Relaxed structures: Rh2Ge

The outermost plane of Rh on both faces of a (100) film of Rh2Ge was replaced by Co, Ir or Au. The film has 24 atoms in its cell. They relaxed, at the in-plane lattice that an earlier step gave it.

A (100) film of Rh2Ge, about 11 Å thick, relaxed in PBEsol:
24
Lattice="4.0017 0 0 0 7.5751 0 0 0 23.5111" pbc="T T F"
Rh 1 6.132 6.714
Ge 3.001 4.794 7.369
Ge 1 0.909 7.49
Rh 1 3.386 7.534
Rh 3.001 7.132 8.289
Rh 3.001 2.146 8.893
Rh 1 5.482 9.249
Rh 1 0.552 9.994
Ge 1 3.105 10.083
Ge 3.001 6.76 10.678
Rh 3.001 4.313 10.9
Rh 3.001 1.596 11.562
Rh 1 5.979 11.949
Rh 1 3.262 12.611
Ge 1 0.815 12.833
Ge 3.001 4.47 13.428
Rh 3.001 7.023 13.517
Rh 3.001 2.093 14.262
Rh 1 5.429 14.618
Rh 1 0.443 15.222
Rh 3.001 4.189 15.977
Ge 3.001 6.666 16.021
Ge 1 2.781 16.142
Rh 3.001 1.443 16.798

A (100) film of Rh2Ge, about 11 Å thick, relaxed in r2SCAN:
24
Lattice="4.0017 0 0 0 7.5751 0 0 0 23.5111" pbc="T T F"
Rh 1 6.147 6.633
Ge 3.001 4.824 7.243
Ge 1 0.913 7.451
Rh 1 3.397 7.477
Rh 3.001 7.15 8.235
Rh 3.001 2.175 8.883
Rh 1 5.484 9.208
Rh 1 0.562 9.957
Ge 1 3.127 10.059
Ge 3.001 6.752 10.626
Rh 3.001 4.317 10.912
Rh 3.001 1.563 11.57
Rh 1 6.012 11.942
Rh 1 3.258 12.599
Ge 1 0.823 12.885
Ge 3.001 4.448 13.452
Rh 3.001 7.013 13.554
Rh 3.001 2.091 14.304
Rh 1 5.4 14.628
Rh 1 0.425 15.276
Rh 3.001 4.178 16.034
Ge 3.001 6.662 16.061
Ge 1 2.751 16.268
Rh 3.001 1.428 16.878

A (100) film of Rh2Ge, about 11 Å thick, with Co for the outermost Rh, spin-polarized, relaxed in PBEsol:
24
Lattice="4.0017 0 0 0 7.5751 0 0 0 23.083" pbc="T T F"
Co 1 6.091 6.762
Ge 1 0.913 7.306
Rh 1 3.388 7.308
Ge 3.001 4.723 7.267
Rh 3.001 7.099 8.014
Rh 3.001 2.102 8.634
Rh 1 5.439 9.087
Rh 1 0.541 9.799
Ge 1 3.055 9.898
Ge 3.001 6.758 10.445
Rh 3.001 4.306 10.652
Rh 3.001 1.599 11.33
Rh 1 5.976 11.753
Rh 1 3.269 12.431
Ge 1 0.817 12.638
Ge 3.001 4.52 13.185
Rh 3.001 7.034 13.284
Rh 3.001 2.136 13.996
Rh 1 5.473 14.449
Rh 1 0.476 15.069
Ge 1 2.852 15.816
Rh 3.001 4.187 15.775
Ge 3.001 6.662 15.777
Co 3.001 1.484 16.321

A (100) film of Rh2Ge, about 11 Å thick, with Co for the outermost Rh, spin-polarized, relaxed in r2SCAN (doubtful):
24
Lattice="4.0017 0 0 0 7.5751 0 0 0 23.083" pbc="T T F"
Co 1 6.121 6.644
Rh 1 3.408 7.226
Ge 3.001 4.745 7.221
Ge 1 0.974 7.28
Rh 3.001 7.148 7.923
Rh 3.001 2.149 8.607
Rh 1 5.423 9.046
Rh 1 0.545 9.747
Ge 1 3.06 9.905
Ge 3.001 6.745 10.369
Rh 3.001 4.309 10.662
Rh 3.001 1.552 11.343
Rh 1 6.023 11.74
Rh 1 3.266 12.421
Ge 1 0.83 12.714
Ge 3.001 4.515 13.178
Rh 3.001 7.03 13.336
Rh 3.001 2.152 14.037
Rh 1 5.426 14.475
Rh 1 0.427 15.16
Ge 3.001 6.601 15.803
Ge 1 2.83 15.862
Rh 3.001 4.167 15.857
Co 3.001 1.454 16.439

A (100) film of Rh2Ge, about 11 Å thick, with Ir for the outermost Rh, relaxed in PBEsol:
24
Lattice="4.0017 0 0 0 7.5751 0 0 0 23.083" pbc="T T F"
Ir 1 6.136 6.551
Ge 3.001 4.74 6.882
Ge 1 0.944 7.283
Rh 1 3.422 7.323
Rh 3.001 7.123 8.073
Rh 3.001 2.134 8.672
Rh 1 5.506 9.062
Rh 1 0.564 9.79
Ge 1 3.115 9.865
Ge 3.001 6.757 10.458
Rh 3.001 4.312 10.679
Rh 3.001 1.602 11.34
Rh 1 5.973 11.743
Rh 1 3.264 12.404
Ge 1 0.818 12.625
Ge 3.001 4.46 13.218
Rh 3.001 7.011 13.293
Rh 3.001 2.069 14.021
Rh 1 5.441 14.411
Rh 1 0.452 15.01
Rh 3.001 4.153 15.76
Ge 3.001 6.631 15.8
Ge 1 2.835 16.2
Ir 3.001 1.439 16.532

A (100) film of Rh2Ge, about 11 Å thick, with Ir for the outermost Rh, relaxed in r2SCAN:
24
Lattice="4.0017 0 0 0 7.5751 0 0 0 23.083" pbc="T T F"
Ir 1 6.129 6.477
Ge 3.001 4.751 6.76
Ge 1 0.935 7.232
Rh 1 3.416 7.263
Rh 3.001 7.153 8.013
Rh 3.001 2.168 8.669
Rh 1 5.505 9.021
Rh 1 0.572 9.747
Ge 1 3.136 9.841
Ge 3.001 6.748 10.399
Rh 3.001 4.317 10.694
Rh 3.001 1.562 11.35
Rh 1 6.013 11.733
Rh 1 3.258 12.389
Ge 1 0.827 12.684
Ge 3.001 4.439 13.242
Rh 3.001 7.003 13.336
Rh 3.001 2.07 14.062
Rh 1 5.407 14.414
Rh 1 0.423 15.07
Rh 3.001 4.159 15.82
Ge 3.001 6.64 15.851
Ge 1 2.824 16.323
Ir 3.001 1.446 16.606

A (100) film of Rh2Ge, about 11 Å thick, with Au for the outermost Rh, relaxed in PBEsol:
24
Lattice="4.0017 0 0 0 7.5751 0 0 0 23.083" pbc="T T F"
Au 1 6.128 6.384
Rh 1 3.4 7.121
Ge 1 0.993 7.325
Ge 3.001 4.58 7.716
Rh 3.001 7.095 8.011
Rh 3.001 2.156 8.612
Rh 1 5.392 9.047
Rh 1 0.527 9.753
Ge 1 3.009 9.956
Ge 3.001 6.784 10.451
Rh 3.001 4.309 10.622
Rh 3.001 1.589 11.348
Rh 1 5.986 11.735
Rh 1 3.266 12.461
Ge 1 0.791 12.632
Ge 3.001 4.566 13.127
Rh 3.001 7.048 13.33
Rh 3.001 2.183 14.036
Rh 1 5.419 14.471
Rh 1 0.48 15.072
Ge 1 2.995 15.367
Ge 3.001 6.582 15.758
Rh 3.001 4.175 15.962
Au 3.001 1.447 16.699

A (100) film of Rh2Ge, about 11 Å thick, with Au for the outermost Rh, relaxed in r2SCAN:
24
Lattice="4.0017 0 0 0 7.5751 0 0 0 23.083" pbc="T T F"
Au 1 6.203 6.263
Rh 1 3.466 6.901
Ge 1 1.072 7.287
Ge 3.001 4.563 7.655
Rh 3.001 7.095 7.916
Rh 3.001 2.213 8.536
Rh 1 5.332 8.98
Rh 1 0.529 9.681
Ge 1 2.971 10.021
Ge 3.001 6.778 10.364
Rh 3.001 4.312 10.604
Rh 3.001 1.536 11.357
Rh 1 6.039 11.726
Rh 1 3.263 12.479
Ge 1 0.797 12.719
Ge 3.001 4.604 13.062
Rh 3.001 7.046 13.402
Rh 3.001 2.243 14.103
Rh 1 5.362 14.547
Rh 1 0.48 15.167
Ge 1 3.012 15.428
Ge 3.001 6.503 15.796
Rh 3.001 4.109 16.182
Au 3.001 1.373 16.82
